Computed properties of LiAuAs2 (C2/m)

LiAuAs2 was built from LiAuP2 (C2/m) by replacing P by As.

How was it computed?
We optimised the atoms and lattice with plane-wave r2SCAN in VASP, keeping the symmetry. We then ran the hybrid HSE06 (VASP) on the result. For comparison we relaxed it with PBEsol (Quantum ESPRESSO) and the machine-learned potential SevenNet-0.

Computing times, on virtual CPUs of a shared Intel Xeon server
Method | k-points | One run
r2SCAN (VASP) | 12×12×7 | not given
r2SCAN (GPAW) | 12×12×7 | 4.3 min on 8 CPUs
PBEsol (Quantum ESPRESSO) | 12×12×7 | not given
r2SCAN+rVV10 (VASP) | 12×12×7 | not given
TASK (VASP) | 12×12×7 | not given
r2SCANh (VASP) | 7×7×4 | not given
HSE06 (VASP) | 7×7×4 | not given
SevenNet-0 | n/a | under 1 s on 1 CPU
One run is the wall time to compute the 4-atom cell from scratch, at fixed geometry with those k-points, plus any analysis of its bands, orbitals and charges, which differs between methods.

What does the calculation predict?
Band gap (eV): r2SCAN gives 0.32, HSE06 gives 0.60, PBEsol gives 0.00
Formation energy (eV/atom): r2SCAN gives −0.350, PBEsol gives −0.221, SevenNet-0 gives −0.224
Volume per atom (Å³): r2SCAN gives 21.25, PBEsol gives 20.18, SevenNet-0 gives 22.30
Bulk modulus (GPa): PBEsol gives 34
Harmonic-mean electron mass (m_e): r2SCAN gives 0.238
Harmonic-mean hole mass (m_e): r2SCAN gives 0.30
Shear modulus (GPa): PBEsol gives 20
Debye temperature from elasticity (K): PBEsol gives 200
Highest TO phonon at Γ (cm⁻¹): PBEsol gives 371, SevenNet-0 gives 301

In r2SCAN the gap is indirect; the valence edge is mainly As p; the conduction edge is mainly As p, Au p and Au d.

What is known of its stability?
At 0 K, r2SCAN finds no imaginary vibration at the zone centre, though SevenNet-0 finds almost no stiffness against one strain.

Where are the atoms?
The crystal is monoclinic (C2/m). Its primitive cell in extended XYZ format, in Å:
4
Lattice="4.6546 -1.777 0.1925 4.6546 1.777 0.1925 -2.2892 0 5.0433" pbc="T T T"
Li 0 0 0
As 0.459 0 4.38
As 6.561 0 1.048
Au -1.145 0 2.522